Crystal record: TaMo2SbN2 (P4mm)

The starting structure is that of TaMoN (P4/nmm), with half of the Ta replaced by Sb in one ordered arrangement.

PBEsol: plane-wave DFT (VASP), gave the structure
PET-OMAD-S: machine-learned potential, relaxed for itself

Computing times, on virtual CPUs of a shared server
Method | k-points | One run
PBEsol (VASP) | 12×12×4 | 74 s on 1 CPU
PET-OMAD-S | n/a | under 1 s on 1 CPU
One run is the wall time to compute the 6-atom cell from scratch, at fixed geometry with those k-points, plus any analysis of its bands, orbitals and charges, which differs between methods.

The density of states is a broadened average over interpolated bands, and can be 20% or more from the value at the Fermi level itself.

Property | PBEsol | PET-OMAD-S
Formation energy (eV/atom) | −0.158 | −0.168
Volume per atom (Å³) | 13.26 | 13.10
Density of states at E_F (states/eV per atom) | 0.44 | n/a
Highest phonon at Γ (cm⁻¹) | 552 | 560

It has no band gap in PBEsol.

At 0 K, PBEsol finds it unstable against strain.

The crystal is tetragonal (P4mm). Its primitive cell in extended XYZ format, in Å:
6
Lattice="3.0826 0 0 0 3.0826 0 0 0 8.3734" pbc="T T T"
N 0 0 3.423
N 1.541 1.541 5.435
Mo 1.541 1.541 7.543
Mo 0 0 0.627
Sb 1.541 1.541 2.526
Ta 0 0 5.567